Relaxed structures: In5N4P

In In5N4P, every P atom was replaced by As or Sb. Each began in the structure of In5N4P, and the atoms and the lattice relaxed within its symmetry.

In5N4As (R3m), relaxed in r2SCAN (VASP):
{"group": "R3m", "cell": {"a": 3.653, "c": 46.072}, "sites": [["As", "3a", 0, 0, 0.1525], ["In", "3a", 0, 0, 0.2102], ["In", "3a", 0, 0, 0.3943], ["In", "3a", 0, 0, 0.605], ["In", "3a", 0, 0, 0.789], ["In", "3a", 0, 0, 0.9996], ["N", "3a", 0, 0, 0.3474], ["N", "3a", 0, 0, 0.5574], ["N", "3a", 0, 0, 0.7425], ["N", "3a", 0, 0, 0.9523]]}

In5N4As (R3m), relaxed in PBEsol (VASP):
{"group": "R3m", "cell": {"a": 3.631, "c": 46.16}, "sites": [["As", "3a", 0, 0, 0.1528], ["In", "3a", 0, 0, 0.2107], ["In", "3a", 0, 0, 0.394], ["In", "3a", 0, 0, 0.6052], ["In", "3a", 0, 0, 0.7884], ["In", "3a", 0, 0, 0.9995], ["N", "3a", 0, 0, 0.3473], ["N", "3a", 0, 0, 0.5576], ["N", "3a", 0, 0, 0.7423], ["N", "3a", 0, 0, 0.9524]]}

In5N4Sb (R3m), unstable to distortion according to a learned potential, relaxed in PBEsol (VASP):
{"group": "R3m", "cell": {"a": 3.478, "c": 52.737}, "sites": [["In", "3a", 0, 0, 0.0031], ["In", "3a", 0, 0, 0.2256], ["In", "3a", 0, 0, 0.3916], ["In", "3a", 0, 0, 0.6147], ["In", "3a", 0, 0, 0.7806], ["N", "3a", 0, 0, 0.0439], ["N", "3a", 0, 0, 0.2673], ["N", "3a", 0, 0, 0.4324], ["N", "3a", 0, 0, 0.6555], ["Sb", "3a", 0, 0, 0.8354]]}
